Relaxed structures: Si2CGe

Films of Si2CGe with (100) faces were cut to different thicknesses. Each has the bulk's composition, and bare surfaces. Indices refer to the conventional cell of the ordered crystal (Pmn21). The in-plane lattice was held at the bulk's, and all atoms relaxed.

The (100) surface of Si2CGe (Pmn21), 4.9 Å film, relaxed in PBEsol (GPAW):
12
Lattice="6.399 0 0 0 5.5776 0 0 0 16.2985" pbc="T T F"
Ge 2.719 3.346 5.904
Si 2.077 0.04 6.461
C 0.447 0.791 6.722
Si 0.56 2.597 6.817
Ge 3.683 0.763 8.149
Si 3.9 3.187 8.149
C 5.888 3.521 8.149
Si 6.009 5.475 8.149
Si 0.56 2.597 9.482
C 0.447 0.791 9.577
Si 2.077 0.04 9.837
Ge 2.719 3.346 10.395

The (100) surface of Si2CGe (Pmn21), 6.6 Å film, relaxed in PBEsol (GPAW):
16
Lattice="6.399 0 0 0 5.5776 0 0 0 17.9478" pbc="T T F"
Ge 2.772 3.364 5.765
Si 2.239 5.522 6.577
C 0.667 0.794 6.945
Si 0.79 2.579 6.935
Si 4.076 3.112 7.909
Ge 3.82 0.764 8.131
C 5.985 3.504 8.074
Si 6.089 5.459 8.233
Si 0.31 2.67 9.715
Ge 2.579 3.553 9.817
C 0.414 0.716 9.874
Si 2.323 0.323 10.039
C 5.732 3.583 11.003
Si 5.609 5.367 11.013
Si 4.16 2.734 11.371
Ge 3.627 0.575 12.182

The (100) surface of Si2CGe (Pmn21), 8.2 Å film, relaxed in PBEsol (GPAW):
20
Lattice="6.399 0 0 0 5.5776 0 0 0 19.5971" pbc="T T F"
Ge 2.662 3.354 5.755
Si 2.12 5.535 6.505
C 0.545 0.791 6.903
Si 0.712 2.568 6.994
Si 3.996 3.101 7.881
Ge 3.763 0.756 7.984
C 5.906 3.499 8.177
Si 5.989 5.454 8.21
Si 2.192 0.247 9.799
C 0.297 0.669 9.799
Si 0.225 2.644 9.799
Ge 2.584 3.496 9.799
C 5.906 3.499 11.42
Si 5.989 5.454 11.387
Ge 3.763 0.756 11.613
Si 3.996 3.101 11.716
Si 0.712 2.568 12.603
C 0.545 0.791 12.694
Si 2.12 5.535 13.092
Ge 2.662 3.354 13.842

The (100) surface of Si2CGe (Pmn21), 9.9 Å film, relaxed in PBEsol (GPAW):
24
Lattice="6.399 0 0 0 5.5776 0 0 0 21.2464" pbc="T T F"
Ge 2.749 3.366 5.734
Si 2.215 5.541 6.521
C 0.654 0.793 6.985
Si 0.835 2.572 7.03
Si 4.126 3.103 7.821
Ge 3.879 0.768 7.958
C 6.008 3.499 8.187
Si 6.082 5.447 8.269
Si 2.281 0.212 9.718
Ge 2.648 3.465 9.68
Si 0.33 2.635 9.795
C 0.394 0.67 9.88
C 6.005 3.459 11.366
Si 4.118 3.001 11.528
Si 6.069 5.423 11.451
Ge 3.751 0.676 11.566
Si 0.317 2.658 12.977
C 0.391 0.711 13.059
Ge 2.52 3.557 13.288
Si 2.273 0.314 13.425
Si 5.564 5.361 14.216
C 5.745 3.582 14.261
Si 4.184 2.753 14.726
Ge 3.649 0.577 15.512
